Relaxed structures: Bi2SeO5

Biaxial strain was applied to Bi2SeO5 in the (001) plane. Positive strain is tensile. The atoms and the rest of the lattice relaxed, so that the only stress is the imposed one.

Bi2SeO5 (Aem2), -0.8% biaxial strain in the (001) plane, relaxed in PBE+D3(BJ):
{"group": "Aem2", "cell": {"a": 11.295, "b": 16.29, "c": 5.549}, "sites": [["Bi", "4c", 0.1228, 0.25, 0.4959], ["Bi", "4c", 0.3829, 0.25, 0.0186], ["Bi", "8d", 0.3873, 0.0851, 0.4882], ["O", "4b", 0.5, 0, 0.268], ["O", "4c", 0.2982, 0.25, 0.3878], ["O", "8d", 0.0723, 0.1482, 0.1957], ["O", "8d", 0.2034, 0.1556, 0.7843], ["O", "8d", 0.2609, 0.0498, 0.1197], ["O", "8d", 0.4924, 0.1629, 0.2228], ["Se", "8d", 0.1362, 0.0858, 0.9803]]}

Bi2SeO5 (Aem2), +0.8% biaxial strain in the (001) plane, relaxed in PBE+D3(BJ):
{"group": "Aem2", "cell": {"a": 11.477, "b": 16.553, "c": 5.501}, "sites": [["Bi", "4c", 0.1262, 0.25, 0.494], ["Bi", "4c", 0.3833, 0.25, 0.0172], ["Bi", "8d", 0.3892, 0.0849, 0.4869], ["O", "4b", 0.5, 0, 0.269], ["O", "4c", 0.2988, 0.25, 0.3844], ["O", "8d", 0.076, 0.1493, 0.1985], ["O", "8d", 0.2066, 0.1565, 0.7855], ["O", "8d", 0.2614, 0.0505, 0.1222], ["O", "8d", 0.49, 0.1621, 0.2187], ["Se", "8d", 0.1395, 0.0877, 0.9821]]}

Bi2SeO5 (Aem2), +1.6% biaxial strain in the (001) plane, relaxed in PBE+D3(BJ):
{"group": "Aem2", "cell": {"a": 11.568, "b": 16.684, "c": 5.479}, "sites": [["Bi", "4c", 0.1281, 0.25, 0.493], ["Bi", "4c", 0.3837, 0.25, 0.0164], ["Bi", "8d", 0.3902, 0.0848, 0.4862], ["O", "4b", 0.5, 0, 0.2693], ["O", "4c", 0.2993, 0.25, 0.3827], ["O", "8d", 0.0781, 0.1498, 0.2], ["O", "8d", 0.2085, 0.157, 0.7864], ["O", "8d", 0.2619, 0.051, 0.1233], ["O", "8d", 0.4888, 0.1617, 0.2167], ["Se", "8d", 0.1415, 0.0887, 0.983]]}

Bi2SeO5 (Aem2), +1.6% biaxial strain in the (001) plane, other dimensions held, relaxed in PBE+D3(BJ):
{"group": "Aem2", "cell": {"a": 11.568, "b": 16.684, "c": 5.524}, "sites": [["Bi", "4c", 0.1287, 0.25, 0.4926], ["Bi", "4c", 0.3838, 0.25, 0.0195], ["Bi", "8d", 0.3906, 0.0848, 0.4854], ["O", "4b", 0.5, 0, 0.2694], ["O", "4c", 0.3001, 0.25, 0.3832], ["O", "8d", 0.0791, 0.1508, 0.1986], ["O", "8d", 0.2089, 0.1571, 0.7863], ["O", "8d", 0.2627, 0.0517, 0.1229], ["O", "8d", 0.4894, 0.1616, 0.2171], ["Se", "8d", 0.1422, 0.0894, 0.9836]]}
